Computed properties of Ge3ScGaTe6 (R3m)

Ge3ScGaTe6 was modelled from Ge3BiGaTe6 (R3m; itself made from Ge3Bi2Te6 by substitution) by replacing Bi by Sc.

r2SCAN+rVV10: meta-GGA DFT, gave the structure
rVV10: plane-wave DFT, relaxed for itself

Computing times, on virtual CPUs of a shared AMD EPYC server
Method | k-points | One run
r2SCAN+rVV10 | 8×8×8 | 2.7 min on 2 CPUs
rVV10 | 8×8×8 | 2.4 min on 2 CPUs
r2SCAN+SOC | 8×8×8 | 6.4 min on 6 CPUs
HSE06 | 8×8×8 | 3.7 min on 16 CPUs
One run is the wall time to compute the 11-atom cell from scratch, at fixed geometry with those k-points, plus any analysis of its bands, orbitals and charges, which differs between methods.

The density of states is a broadened average over interpolated bands, and can be 20% or more from the value at the Fermi level itself.

The crystal is trigonal (R3m). Its primitive cell in POSCAR format:
Ge3ScGaTe6
1.0
2.0339 3.5228 0
-2.0339 3.5228 0
0 -2.3485 21.39
Ga Ge Te Sc
1 3 6 1
Direct
0.2721 0.2721 0.8162
0.4538 0.4538 0.3615
0.5486 0.5486 0.6458
0.7275 0.7275 0.1824
0.0843 0.0843 0.2528
0.1923 0.1923 0.5769
0.3579 0.3579 0.0738
0.6372 0.6372 0.9116
0.8099 0.8099 0.4298
0.9167 0.9167 0.7502
0.9987 0.9987 0.9961

Method | Formation energy (eV/atom) | Volume per atom (Å³) | Density of states within 0.4 eV of E_F (states/eV per atom) | Highest phonon at Γ (cm⁻¹)
r2SCAN+rVV10 | −0.382 | 27.86 | 0.31 | 251
rVV10 | −0.359 | 29.59 | 0.38 | 223

It has no band gap in r2SCAN+rVV10. It has none in HSE06 either.

At 0 K, r2SCAN+rVV10 finds a vibration that is very soft or unstable.